Relaxed structures: Rh2Al5

In Rh2Al5, one Al atom in 20 (next to 8 Al and 4 Rh) was replaced by Si, Zn or Sn. All runs used one cell of 28 atoms, in which the atoms and the lattice relaxed.

Si substituting for Al (next to 8 Al and 4 Rh) in Rh2Al5 (P63/mmc), 1 in 20, relaxed in r2SCAN:
28
Lattice="0 -0.0217 7.7977 7.8812 0 0 -3.9406 6.8652 -0.0189" pbc="T T T"
Si 0 2.51 0.537
Al -1.668 5.582 0.45
Al 1.668 5.582 0.45
Al 3.941 0.36 1.949
Rh 1.516 0.905 1.943
Rh 6.366 0.905 1.943
Al 2.298 3.242 1.947
Al 5.583 3.242 1.947
Rh 0 4.493 1.868
Rh 3.941 5.088 1.929
Al -1.649 5.534 3.398
Al 1.649 5.534 3.398
Al 0 2.637 3.479
Al 0 -0.006 3.913
Al 2.288 1.296 4.35
Al 5.593 1.296 4.35
Al 3.941 4.224 4.338
Rh 3.941 2.286 5.847
Al -1.652 3.618 5.804
Al 1.652 3.618 5.804
Rh -2.408 5.963 5.825
Rh 2.408 5.963 5.825
Al 0 6.47 5.83
Rh 0 1.797 5.922
Al 2.27 1.311 7.331
Al 5.611 1.311 7.331
Al 3.941 4.211 7.324
Al 3.941 6.826 7.769

Si substituting for Al (next to 8 Al and 4 Rh) in Rh2Al5 (P63/mmc), 1 in 20, relaxed in PBEsol:
28
Lattice="0 -0.023 7.7818 7.8699 0 0 -3.9349 6.8477 -0.02" pbc="T T T"
Al -1.659 5.558 0.439
Al 1.659 5.558 0.439
Si 0 2.515 0.525
Al 3.935 0.376 1.941
Rh 1.506 0.898 1.937
Rh 6.363 0.898 1.937
Al 2.311 3.226 1.931
Al 5.559 3.226 1.931
Rh 0 4.482 1.866
Rh 3.935 5.084 1.927
Al -1.642 5.514 3.395
Al 1.642 5.514 3.395
Al 0 2.641 3.478
Al 0 -0.006 3.903
Al 2.287 1.301 4.334
Al 5.583 1.301 4.334
Al 3.935 4.204 4.327
Rh 3.935 2.277 5.831
Al -1.634 3.617 5.817
Al 1.634 3.617 5.817
Rh -2.412 5.953 5.81
Rh 2.412 5.953 5.81
Al 0 6.438 5.81
Rh 0 1.781 5.907
Al 2.275 1.31 7.322
Al 5.595 1.31 7.322
Al 3.935 4.186 7.32
Al 3.935 6.803 7.751

Zn substituting for Al (next to 8 Al and 4 Rh) in Rh2Al5 (P63/mmc), 1 in 20, relaxed in r2SCAN:
28
Lattice="0 0.0039 7.8771 7.8745 0 0 -3.9373 6.8157 0.0034" pbc="T T T"
Al 0 0.035 0.013
Zn 0 2.654 0.399
Al -1.661 5.516 0.474
Al 1.661 5.516 0.474
Al 2.28 3.21 1.932
Al 5.595 3.21 1.932
Al 3.937 0.389 1.989
Rh 1.548 0.865 1.988
Rh 6.327 0.865 1.988
Rh 0 4.559 2
Rh 3.937 5.041 1.974
Al 0 2.599 3.439
Al -1.671 5.502 3.481
Al 1.671 5.502 3.481
Al 3.937 6.806 3.939
Al 2.267 1.311 4.417
Al 5.608 1.311 4.417
Al 3.937 4.187 4.407
Rh 0 1.737 5.843
Rh 3.937 2.278 5.921
Al -1.606 3.602 5.926
Al 1.606 3.602 5.926
Rh -2.405 5.926 5.917
Rh 2.405 5.926 5.917
Al 0 6.438 5.939
Al 2.249 1.335 7.421
Al 5.625 1.335 7.421
Al 3.937 4.214 7.413

Zn substituting for Al (next to 8 Al and 4 Rh) in Rh2Al5 (P63/mmc), 1 in 20, relaxed in PBEsol:
28
Lattice="0 0.0032 7.8617 7.856 0 0 -3.928 6.8001 0.0028" pbc="T T T"
Al 0 0.038 0.013
Zn 0 2.656 0.39
Al -1.65 5.499 0.465
Al 1.65 5.499 0.465
Al 2.286 3.195 1.93
Al 5.57 3.195 1.93
Al 3.928 0.406 1.982
Rh 1.533 0.855 1.984
Rh 6.323 0.855 1.984
Rh 0 4.548 1.993
Rh 3.928 5.039 1.968
Al 0 2.599 3.437
Al -1.656 5.485 3.484
Al 1.656 5.485 3.484
Al 3.928 6.787 3.932
Al 2.268 1.314 4.401
Al 5.588 1.314 4.401
Al 3.928 4.163 4.386
Rh 0 1.721 5.832
Rh 3.928 2.271 5.91
Al -1.586 3.602 5.915
Al 1.586 3.602 5.915
Rh -2.409 5.917 5.906
Rh 2.409 5.917 5.906
Al 0 6.409 5.925
Al 2.25 1.337 7.415
Al 5.606 1.337 7.415
Al 3.928 4.198 7.402

Sn substituting for Al (next to 8 Al and 4 Rh) in Rh2Al5 (P63/mmc), 1 in 20, relaxed in r2SCAN:
28
Lattice="0 0.0443 7.8757 7.9363 0 0 -3.9681 6.8914 0.0386" pbc="T T T"
Sn 0 2.731 0.408
Al -1.708 5.58 0.533
Al 1.708 5.58 0.533
Al 3.968 0.393 1.94
Rh 1.554 0.919 1.978
Rh 6.382 0.919 1.978
Rh 0 4.663 2.048
Rh 3.968 5.125 1.982
Al 2.351 3.269 2.125
Al 5.586 3.269 2.125
Al 0 2.68 3.508
Al -1.691 5.62 3.506
Al 1.691 5.62 3.506
Al 0 0.036 3.925
Al 2.285 1.334 4.42
Al 5.651 1.334 4.42
Al 3.968 4.305 4.437
Rh 0 1.793 5.842
Al -1.693 3.647 5.836
Al 1.693 3.647 5.836
Rh 3.968 2.334 5.909
Rh -2.42 6.017 5.948
Rh 2.42 6.017 5.948
Al 0 6.511 5.921
Al 2.35 1.302 7.407
Al 5.587 1.302 7.407
Al 3.968 4.273 7.421
Al 3.968 6.903 7.891

Sn substituting for Al (next to 8 Al and 4 Rh) in Rh2Al5 (P63/mmc), 1 in 20, relaxed in PBEsol:
28
Lattice="0 0.0408 7.8593 7.9217 0 0 -3.9609 6.8734 0.0355" pbc="T T T"
Sn 0 2.733 0.398
Al -1.696 5.561 0.519
Al 1.696 5.561 0.519
Al 3.961 0.406 1.95
Rh 1.543 0.909 1.973
Rh 6.378 0.909 1.973
Rh 0 4.654 2.043
Rh 3.961 5.119 1.978
Al 2.362 3.249 2.096
Al 5.56 3.249 2.096
Al 0 2.681 3.498
Al -1.686 5.596 3.502
Al 1.686 5.596 3.502
Al 0 0.034 3.917
Al 2.288 1.331 4.405
Al 5.634 1.331 4.405
Al 3.961 4.284 4.423
Rh 0 1.779 5.825
Al -1.675 3.645 5.834
Al 1.675 3.645 5.834
Rh 3.961 2.325 5.893
Rh -2.424 6.005 5.933
Rh 2.424 6.005 5.933
Al 0 6.471 5.911
Al 2.353 1.307 7.404
Al 5.568 1.307 7.404
Al 3.961 4.243 7.42
Al 3.961 6.882 7.87
